Relaxed structures: Ag3AsS4

Films of Ag3AsS4 with (100) faces were cut to different thicknesses. Each has the bulk's composition, and bare surfaces. Indices refer to the conventional cell of the ordered crystal (I-42m). The in-plane lattice was held at the bulk's, and all atoms relaxed.

Ag3AsS4 (I-42m), relaxed in HSE06:
{"group": "I-42m", "cell": {"a": 5.762, "c": 11.141}, "sites": [["Ag", "2a", 0, 0, 0], ["Ag", "4d", 0, 0.5, 0.25], ["As", "2b", 0, 0, 0.5], ["S", "8i", 0.2191, 0.2191, 0.6138]]}

Ag3AsS4 (I-42m), relaxed in r2SCAN+D3(BJ)-ATM:
{"group": "I-42m", "cell": {"a": 5.699, "c": 11.048}, "sites": [["Ag", "2a", 0, 0, 0], ["Ag", "4d", 0, 0.5, 0.25], ["As", "2b", 0, 0, 0.5], ["S", "8i", 0.2227, 0.2227, 0.6151]]}

The (100) surface of Ag3AsS4 (I-42m), 5.6 Å film, relaxed in HSE06:
16
Lattice="11.1432 0 0 0 5.7617 0 0 0 18.3747" pbc="T T F"
S 9.951 1.679 6.467
S 1.193 4.083 6.467
As 0 2.881 7.742
Ag 8.962 0.066 7.969
Ag 2.181 5.696 7.969
Ag 5.572 2.881 8.453
S 6.901 1.017 9.117
S 4.242 4.745 9.117
S 1.329 1.864 9.258
S 9.814 3.898 9.258
Ag 0 0 9.922
Ag 3.39 2.815 10.406
Ag 7.753 2.947 10.406
As 5.572 0 10.632
S 4.379 1.202 11.908
S 6.764 4.559 11.908

The (100) surface of Ag3AsS4 (I-42m), 5.6 Å film, relaxed in PBEsol:
16
Lattice="11.0488 0 0 0 5.6266 0 0 0 18.3747" pbc="T T F"
S 9.848 1.603 6.512
S 1.201 4.023 6.512
As 0 2.813 7.796
Ag 8.939 0.077 8.089
Ag 2.11 5.549 8.089
Ag 5.524 2.813 8.404
S 6.862 0.99 8.997
S 4.186 4.637 8.997
S 1.338 1.823 9.378
S 9.711 3.803 9.378
Ag 0 0 9.971
Ag 3.415 2.736 10.286
Ag 7.634 2.89 10.286
As 5.524 0 10.578
S 4.323 1.21 11.862
S 6.726 4.417 11.862

The (100) surface of Ag3AsS4 (I-42m), 5.6 Å film, relaxed in r2SCAN:
16
Lattice="11.1005 0 0 0 5.7254 0 0 0 18.3747" pbc="T T F"
S 9.901 1.66 6.46
S 1.2 4.066 6.46
As 0 2.863 7.737
Ag 8.961 0.075 8.004
Ag 2.14 5.651 8.004
Ag 5.55 2.863 8.47
S 6.891 1 9.084
S 4.21 4.726 9.084
S 1.34 1.863 9.291
S 9.76 3.862 9.291
Ag 0 0 9.905
Ag 3.411 2.788 10.371
Ag 7.69 2.937 10.371
As 5.55 0 10.637
S 4.351 1.203 11.915
S 6.75 4.522 11.915

The (100) surface of Ag3AsS4 (I-42m), 8.4 Å film, relaxed in HSE06:
24
Lattice="11.1432 0 0 0 5.7617 0 0 0 21.1882" pbc="T T F"
S 9.761 1.917 6.275
S 1.382 3.844 6.275
As 0 2.881 7.597
Ag 9.263 0.093 7.652
Ag 1.88 5.669 7.652
Ag 5.572 2.881 8.756
S 1.232 1.698 9.047
S 9.911 4.064 9.047
S 6.968 1.049 9.248
S 4.176 4.713 9.248
Ag 0 0 10.594
As 5.572 0 10.594
Ag 2.926 2.881 10.594
Ag 8.217 2.881 10.594
S 4.176 1.049 11.94
S 6.968 4.713 11.94
S 9.911 1.698 12.141
S 1.232 4.064 12.141
Ag 5.572 2.881 12.432
Ag 1.88 0.093 13.536
Ag 9.263 5.669 13.536
As 0 2.881 13.591
S 1.382 1.917 14.913
S 9.761 3.844 14.913

The (100) surface of Ag3AsS4 (I-42m), 8.4 Å film, relaxed in PBEsol:
24
Lattice="11.0488 0 0 0 5.6266 0 0 0 21.1882" pbc="T T F"
S 9.686 1.801 6.375
S 1.363 3.826 6.375
As 0 2.813 7.696
Ag 9.119 0.195 7.943
Ag 1.93 5.432 7.943
Ag 5.524 2.813 8.87
S 6.982 1.023 9.178
S 1.279 1.668 9.195
S 9.77 3.959 9.195
S 4.067 4.604 9.178
Ag 0 0 10.594
As 5.524 0 10.594
Ag 3.053 2.813 10.594
Ag 7.995 2.813 10.594
S 4.067 1.023 12.01
S 9.77 1.668 11.993
S 1.279 3.959 11.993
S 6.982 4.604 12.01
Ag 5.524 2.813 12.318
Ag 1.93 0.195 13.246
Ag 9.119 5.432 13.246
As 0 2.813 13.493
S 1.363 1.801 14.813
S 9.686 3.826 14.813

The (100) surface of Ag3AsS4 (I-42m), 8.4 Å film, relaxed in r2SCAN:
24
Lattice="11.1005 0 0 0 5.7254 0 0 0 21.1882" pbc="T T F"
S 9.734 1.86 6.317
S 1.366 3.866 6.317
As 0 2.863 7.628
Ag 9.192 0.161 7.832
Ag 1.908 5.564 7.832
Ag 5.55 2.863 8.819
S 1.257 1.707 9.115
S 9.844 4.018 9.115
S 6.977 1.029 9.204
S 4.124 4.696 9.204
Ag 0 0 10.594
As 5.55 0 10.594
Ag 3.013 2.863 10.594
Ag 8.087 2.863 10.594
S 4.124 1.029 11.984
S 6.977 4.696 11.984
S 9.844 1.707 12.073
S 1.257 4.018 12.073
Ag 5.55 2.863 12.37
Ag 1.908 0.161 13.357
Ag 9.192 5.564 13.357
As 0 2.863 13.561
S 1.366 1.86 14.871
S 9.734 3.866 14.871

The (100) surface of Ag3AsS4 (I-42m), 11.3 Å film, relaxed in HSE06:
32
Lattice="11.1432 0 0 0 5.7617 0 0 0 24.0016" pbc="T T F"
S 9.78 1.882 6.233
S 1.363 3.88 6.233
As 0 2.881 7.538
Ag 9.193 0.111 7.662
Ag 1.95 5.65 7.662
Ag 5.572 2.881 8.81
S 1.242 1.718 9.001
S 9.901 4.043 9.001
S 6.965 1.003 9.227
S 4.178 4.759 9.227
Ag 0 0 10.436
Ag 8.282 2.786 10.512
Ag 2.861 2.976 10.512
As 5.572 0 10.612
S 4.326 1.318 11.839
S 6.817 4.443 11.839
S 9.898 1.563 12.163
S 1.245 4.199 12.163
As 0 2.881 13.39
Ag 2.71 0.095 13.49
Ag 8.433 5.667 13.49
Ag 5.572 2.881 13.566
S 1.393 1.878 14.775
S 9.75 3.884 14.775
S 6.813 1.162 15
S 4.33 4.599 15
Ag 0 0 15.192
Ag 3.621 2.77 16.34
Ag 7.522 2.992 16.34
As 5.572 0 16.464
S 4.209 0.999 17.769
S 6.934 4.763 17.769

The (100) surface of Ag3AsS4 (I-42m), 11.3 Å film, relaxed in PBEsol:
32
Lattice="11.0488 0 0 0 5.6266 0 0 0 24.0016" pbc="T T F"
S 9.704 1.758 6.354
S 1.345 3.868 6.354
As 0 2.813 7.649
Ag 9.089 0.2 7.963
Ag 1.96 5.426 7.963
Ag 5.524 2.813 8.945
S 6.943 0.97 9.213
S 1.289 1.701 9.167
S 9.759 3.926 9.167
S 4.105 4.656 9.213
Ag 0 0 10.432
Ag 8.099 2.7 10.568
Ag 2.95 2.926 10.568
As 5.524 0 10.674
S 4.237 1.325 11.937
S 6.812 4.301 11.937
S 9.761 1.488 12.065
S 1.288 4.139 12.065
As 0 2.813 13.328
Ag 2.575 0.113 13.434
Ag 8.474 5.514 13.434
Ag 5.524 2.813 13.57
S 6.814 1.113 14.834
S 1.419 1.843 14.789
S 9.63 3.784 14.789
S 4.235 4.514 14.834
Ag 0 0 15.057
Ag 3.565 2.613 16.038
Ag 7.484 3.014 16.038
As 5.524 0 16.352
S 4.18 1.055 17.647
S 6.869 4.571 17.647

The (100) surface of Ag3AsS4 (I-42m), 11.3 Å film, relaxed in r2SCAN:
32
Lattice="11.1005 0 0 0 5.7254 0 0 0 24.0016" pbc="T T F"
S 9.772 1.802 6.262
S 1.328 3.923 6.262
As 0 2.863 7.554
Ag 9.146 0.165 7.825
Ag 1.955 5.56 7.825
Ag 5.55 2.863 8.885
S 1.287 1.751 9.055
S 9.814 3.975 9.055
S 6.962 0.984 9.218
S 4.138 4.741 9.218
Ag 0 0 10.347
As 5.55 0 10.636
Ag 8.183 2.754 10.572
Ag 2.917 2.971 10.572
S 4.316 1.333 11.892
S 6.785 4.393 11.892
S 9.866 1.53 12.11
S 1.235 4.195 12.11
Ag 2.633 0.109 13.429
As 0 2.863 13.365
Ag 8.467 5.617 13.429
Ag 5.55 2.863 13.655
S 1.412 1.879 14.783
S 9.688 3.847 14.783
S 6.837 1.112 14.946
S 4.263 4.613 14.946
Ag 0 0 15.117
Ag 3.596 2.698 16.176
Ag 7.505 3.028 16.176
As 5.55 0 16.448
S 4.222 1.06 17.739
S 6.878 4.665 17.739

The (100) surface of Ag3AsS4 (I-42m), 14.1 Å film, relaxed in HSE06:
40
Lattice="11.1432 0 0 0 5.7617 0 0 0 26.8151" pbc="T T F"
S 9.732 1.946 6.225
S 1.411 3.816 6.225
As 0 2.881 7.532
Ag 9.222 0.112 7.601
Ag 1.921 5.65 7.601
Ag 5.572 2.881 8.748
S 1.187 1.664 8.99
S 9.956 4.098 8.99
S 6.968 1.006 9.17
S 4.175 4.756 9.17
Ag 8.296 2.815 10.405
Ag 2.848 2.947 10.405
As 5.572 0 10.548
Ag 0 0 10.603
S 4.316 1.304 11.779
S 6.828 4.458 11.779
S 9.845 1.641 12.149
S 1.298 4.121 12.149
Ag 2.795 0 13.408
Ag 8.348 0 13.408
As 0 2.881 13.408
Ag 5.572 2.881 13.408
S 1.298 1.641 14.666
S 9.845 4.121 14.666
S 6.828 1.304 15.037
S 4.316 4.458 15.037
Ag 0 0 16.212
As 5.572 0 16.267
Ag 2.848 2.815 16.41
Ag 8.296 2.947 16.41
S 4.175 1.006 17.645
S 6.968 4.756 17.645
S 9.956 1.664 17.825
S 1.187 4.098 17.825
Ag 5.572 2.881 18.067
Ag 1.921 0.112 19.214
Ag 9.222 5.65 19.214
As 0 2.881 19.283
S 1.411 1.946 20.59
S 9.732 3.816 20.59

The (100) surface of Ag3AsS4 (I-42m), 14.1 Å film, relaxed in PBEsol:
40
Lattice="11.0488 0 0 0 5.6266 0 0 0 26.8151" pbc="T T F"
S 9.675 1.802 6.381
S 1.374 3.825 6.381
As 0 2.813 7.685
Ag 9.111 0.196 7.957
Ag 1.938 5.43 7.957
Ag 5.524 2.813 8.911
S 6.951 0.978 9.18
S 1.255 1.666 9.201
S 9.794 3.96 9.201
S 4.098 4.649 9.18
Ag 8.114 2.699 10.533
Ag 2.935 2.927 10.533
Ag 0 0 10.578
As 5.524 0 10.625
S 4.224 1.3 11.894
S 6.825 4.326 11.894
S 9.743 1.551 12.114
S 1.306 4.076 12.114
Ag 2.726 0 13.408
Ag 8.323 0 13.408
As 0 2.813 13.408
Ag 5.524 2.813 13.408
S 1.306 1.551 14.701
S 9.743 4.076 14.701
S 6.825 1.3 14.921
S 4.224 4.326 14.921
Ag 0 0 16.237
As 5.524 0 16.19
Ag 2.935 2.699 16.282
Ag 8.114 2.927 16.282
S 4.098 0.978 17.635
S 9.794 1.666 17.614
S 1.255 3.96 17.614
S 6.951 4.649 17.635
Ag 5.524 2.813 17.904
Ag 1.938 0.196 18.858
Ag 9.111 5.43 18.858
As 0 2.813 19.13
S 1.374 1.802 20.434
S 9.675 3.825 20.434

The (100) surface of Ag3AsS4 (I-42m), 14.1 Å film, relaxed in r2SCAN:
40
Lattice="11.1005 0 0 0 5.7254 0 0 0 26.8151" pbc="T T F"
S 9.715 1.876 6.275
S 1.386 3.849 6.275
As 0 2.863 7.573
Ag 9.174 0.165 7.783
Ag 1.927 5.56 7.783
Ag 5.55 2.863 8.813
S 1.221 1.687 9.072
S 9.88 4.038 9.072
S 6.964 0.989 9.151
S 4.137 4.737 9.151
Ag 8.202 2.765 10.457
Ag 2.899 2.96 10.457
Ag 0 0 10.57
As 5.55 0 10.563
S 4.282 1.302 11.816
S 6.819 4.423 11.816
S 9.802 1.61 12.135
S 1.299 4.115 12.135
Ag 2.767 0 13.408
Ag 8.334 0 13.408
As 0 2.863 13.408
Ag 5.55 2.863 13.408
S 1.299 1.61 14.68
S 9.802 4.115 14.68
S 6.819 1.302 14.999
S 4.282 4.423 14.999
Ag 0 0 16.245
As 5.55 0 16.252
Ag 2.899 2.765 16.358
Ag 8.202 2.96 16.358
S 4.137 0.989 17.664
S 9.88 1.687 17.744
S 1.221 4.038 17.744
S 6.964 4.737 17.664
Ag 5.55 2.863 18.002
Ag 1.927 0.165 19.032
Ag 9.174 5.56 19.032
As 0 2.863 19.242
S 1.386 1.876 20.541
S 9.715 3.849 20.541

The (100) surface of Ag3AsS4 (I-42m), 14.1 Å film, relaxed in r2SCAN+D3(BJ)-ATM:
40
Lattice="11.0459 0 0 0 5.6991 0 0 0 26.8151" pbc="T T F"
S 9.656 1.873 6.301
S 1.39 3.826 6.301
As 0 2.85 7.601
Ag 9.117 0.165 7.811
Ag 1.929 5.534 7.811
Ag 5.523 2.85 8.815
S 1.215 1.678 9.101
S 9.831 4.021 9.101
S 6.935 0.979 9.156
S 4.11 4.72 9.156
Ag 8.154 2.747 10.471
Ag 2.892 2.952 10.471
Ag 0 0 10.594
As 5.523 0 10.572
S 4.257 1.3 11.825
S 6.789 4.4 11.825
S 9.747 1.601 12.139
S 1.299 4.098 12.139
Ag 2.758 0 13.408
Ag 8.288 0 13.408
As 0 2.85 13.408
Ag 5.523 2.85 13.408
S 1.299 1.601 14.676
S 9.747 4.098 14.676
S 6.789 1.3 14.99
S 4.257 4.4 14.99
Ag 0 0 16.221
As 5.523 0 16.243
Ag 2.892 2.747 16.344
Ag 8.154 2.952 16.344
S 4.11 0.979 17.659
S 9.831 1.678 17.714
S 1.215 4.021 17.714
S 6.935 4.72 17.659
Ag 5.523 2.85 18
Ag 1.929 0.165 19.004
Ag 9.117 5.534 19.004
As 0 2.85 19.214
S 1.39 1.873 20.514
S 9.656 3.826 20.514
